Relaxed structures: SiO2

In SiO2, one Si atom in 12 was replaced by B or Ge. All runs used one cell of 36 atoms, in which the atoms and the lattice relaxed.

B substituting for Si in SiO2 (I-4), 1 in 12, spin-polarized, relaxed in PBE (VASP):
36
Lattice="-8.7459 -0.0606 0.0096 -0.0606 -8.7219 0.0108 4.3949 4.382 7.5214" pbc="T T T"
O -2.169 -1.84 0.34
O -6.519 -6.878 0.59
Si -1.452 -5.945 1.034
O -7.1 -4.597 1.006
O -1.686 -4.343 1.021
Si -7.208 -2.999 1.13
O 0.084 -6.369 1.424
B -7.262 -5.954 1.449
Si -1.512 -2.796 1.478
O 0.068 -2.454 1.644
O -2.482 -6.619 2.084
O -6.102 -2.374 2.153
O -6.812 -6.102 2.842
O -2.244 -2.571 2.912
O -6.225 0.007 3.318
Si -2.829 1.565 3.544
Si -5.969 -1.584 3.564
O -2.58 -0.036 3.57
Si -5.986 1.543 3.795
O -4.397 1.902 3.817
Si -2.876 -1.565 4.023
O -4.474 -1.826 4.155
O 1.689 -2.107 4.618
O -1.891 2.304 4.64
O 2.186 1.767 5.302
O -2.217 -1.802 5.486
O 1.808 -4.408 5.937
Si 1.54 -2.811 6.073
O -1.944 -4.313 6.223
Si -1.59 2.811 6.152
Si 1.559 2.789 6.401
O -0.038 2.522 6.529
Si -1.571 -2.78 6.607
O 0.041 -2.554 6.647
O 2.636 -2.149 7.076
O -2.566 2.016 7.169

Ge substituting for Si in SiO2 (I-4), 1 in 12, relaxed in PBE (VASP):
36
Lattice="-8.8871 0.0076 -0.0035 0.0077 -8.8278 -0.0078 4.4427 4.4168 7.6229" pbc="T T T"
O -6.844 -7.156 0.144
O -2.073 -1.834 0.206
O -7.041 -4.367 0.711
O -1.818 -4.385 0.881
Si -7.316 -2.808 1.131
Si -1.616 -5.965 1.215
Ge -7.317 -5.979 1.343
Si -1.555 -2.851 1.357
O 0.033 -2.602 1.618
O -0.108 -6.264 1.772
O -6.333 -2.364 2.345
O -2.654 -6.418 2.382
O -2.355 -2.586 2.742
O -6.36 -6.168 2.79
O -2.611 -0.033 3.384
O -6.274 0.054 3.418
Si -6.017 -1.534 3.703
Si -2.874 1.535 3.743
Si -2.882 -1.559 3.88
Si -5.975 1.569 3.941
O -4.472 -1.798 4.138
O -4.393 1.747 4.288
O 1.899 -2.03 4.909
O -1.841 1.991 4.907
O -2.087 -1.816 5.272
O 2.058 1.838 5.296
O -1.727 -4.38 5.829
O 1.801 -4.438 5.977
Si -1.552 2.878 6.234
Si 1.572 -2.851 6.268
Si -1.542 -2.861 6.387
Si 1.549 2.852 6.457
O 0.028 -2.558 6.7
O -0.033 2.589 6.743
O -2.586 2.505 7.431
O 2.557 -2.382 7.472
